Relaxed structures: ZrPt8

In ZrPt8, a fraction x of the Pt atoms was replaced by Pd. Every composition used one cell of 9 atoms with 8 of these sites, and the atoms and the lattice relaxed.

ZrPt8 (I4/mmm), relaxed in HSE03:
{"group": "I4/mmm", "cell": {"a": 8.424, "c": 3.957}, "sites": [["Pt", "8h", 0.1649, 0.1649, 0.5], ["Pt", "8i", 0, 0.332, 0], ["Zr", "2a", 0, 0, 0]]}

ZrPdPt7 (Fmm2), relaxed in PBEsol:
{"group": "Fmm2", "cell": {"a": 3.932, "b": 11.918, "c": 11.806}, "sites": [["Pd", "4a", 0, 0, 0.334], ["Pt", "4a", 0, 0, 0.6661], ["Pt", "8c", 0, 0.1649, 0.4996], ["Pt", "8c", 0, 0.1662, 0.1661], ["Pt", "8c", 0, 0.1664, 0.8341], ["Zr", "4a", 0, 0, 0.0001]]}

ZrPdPt7 (Fmm2), relaxed in r2SCAN+SOC:
{"group": "Fmm2", "cell": {"a": 3.949, "b": 12.016, "c": 11.872}, "sites": [["Pd", "4a", 0, 0, 0.334], ["Pt", "4a", 0, 0, 0.6661], ["Pt", "8c", 0, 0.1651, 0.4996], ["Pt", "8c", 0, 0.1663, 0.1661], ["Pt", "8c", 0, 0.1665, 0.8341], ["Zr", "4a", 0, 0, 0.0002]]}

ZrPd4Pt4 (Cm), relaxed in PBEsol:
{"group": "Cm", "cell": {"a": 11.791, "b": 3.937, "c": 8.338, "beta": 134.98}, "sites": [["Pd", "2a", 0.0002, 0, 0.6675], ["Pd", "2a", 0.3328, 0, 0.3329], ["Pd", "2a", 0.3331, 0, 0.9992], ["Pd", "2a", 0.3338, 0, 0.6675], ["Pt", "2a", 0.0002, 0, 0.3332], ["Pt", "2a", 0.166, 0.5, 0.9993], ["Pt", "2a", 0.166, 0.5, 0.3323], ["Pt", "2a", 0.1674, 0.5, 0.6675], ["Zr", "2a", 0.0006, 0, 0.0006]]}

ZrPd4Pt4 (Cm), relaxed in r2SCAN+SOC:
{"group": "Cm", "cell": {"a": 11.871, "b": 3.966, "c": 8.391, "beta": 134.95}, "sites": [["Pd", "2a", 0.0003, 0, 0.6678], ["Pd", "2a", 0.3326, 0, 0.3325], ["Pd", "2a", 0.3329, 0, 0.999], ["Pd", "2a", 0.3338, 0, 0.6675], ["Pt", "2a", 0.0004, 0, 0.3333], ["Pt", "2a", 0.1657, 0.5, 0.3322], ["Pt", "2a", 0.166, 0.5, 0.9995], ["Pt", "2a", 0.1674, 0.5, 0.6674], ["Zr", "2a", 0.0007, 0, 0.0009]]}

ZrPd4Pt4 (Cm), relaxed in HSE03:
{"group": "Cm", "cell": {"a": 11.85, "b": 3.96, "c": 8.378, "beta": 134.9}, "sites": [["Pd", "2a", 0.0001, 0, 0.6681], ["Pd", "2a", 0.3324, 0, 0.3325], ["Pd", "2a", 0.3331, 0, 0.9989], ["Pd", "2a", 0.3344, 0, 0.6684], ["Pt", "2a", 0.0004, 0, 0.3329], ["Pt", "2a", 0.1655, 0.5, 0.3313], ["Pt", "2a", 0.1655, 0.5, 0.9994], ["Pt", "2a", 0.1679, 0.5, 0.6679], ["Zr", "2a", 0.0006, 0, 0.0006]]}

ZrPd4Pt4 (Cm), relaxed in HSE06:
{"group": "Cm", "cell": {"a": 11.842, "b": 3.956, "c": 8.372, "beta": 134.88}, "sites": [["Pd", "2a", 0.0001, 0, 0.6681], ["Pd", "2a", 0.3324, 0, 0.3326], ["Pd", "2a", 0.333, 0, 0.9988], ["Pd", "2a", 0.3345, 0, 0.6685], ["Pt", "2a", 0.0005, 0, 0.333], ["Pt", "2a", 0.1655, 0.5, 0.9994], ["Pt", "2a", 0.1656, 0.5, 0.3313], ["Pt", "2a", 0.1679, 0.5, 0.6679], ["Zr", "2a", 0.0006, 0, 0.0004]]}

ZrPd6Pt2 (Immm), relaxed in PBEsol:
{"group": "Immm", "cell": {"a": 3.912, "b": 8.303, "c": 8.373}, "sites": [["Pd", "4g", 0, 0.3339, 0], ["Pd", "8l", 0, 0.3332, 0.3336], ["Pt", "4i", 0, 0, 0.3317], ["Zr", "2a", 0, 0, 0]]}

ZrPd6Pt2 (Immm), relaxed in r2SCAN+SOC:
{"group": "Immm", "cell": {"a": 3.94, "b": 8.364, "c": 8.44}, "sites": [["Pd", "4g", 0, 0.334, 0], ["Pd", "8l", 0, 0.3333, 0.3336], ["Pt", "4i", 0, 0, 0.3317], ["Zr", "2a", 0, 0, 0]]}

ZrPd8 (I4/mmm), relaxed in r2SCAN+SOC:
{"group": "I4/mmm", "cell": {"a": 8.37, "c": 3.961}, "sites": [["Pd", "8h", 0.1667, 0.1667, 0.5], ["Pd", "8i", 0, 0.3324, 0], ["Zr", "2a", 0, 0, 0]]}

ZrPd8 (I4/mmm), relaxed in HSE06:
{"group": "I4/mmm", "cell": {"a": 8.343, "c": 3.986}, "sites": [["Pd", "8h", 0.1662, 0.1662, 0.5], ["Pd", "8i", 0, 0.3313, 0], ["Zr", "2a", 0, 0, 0]]}
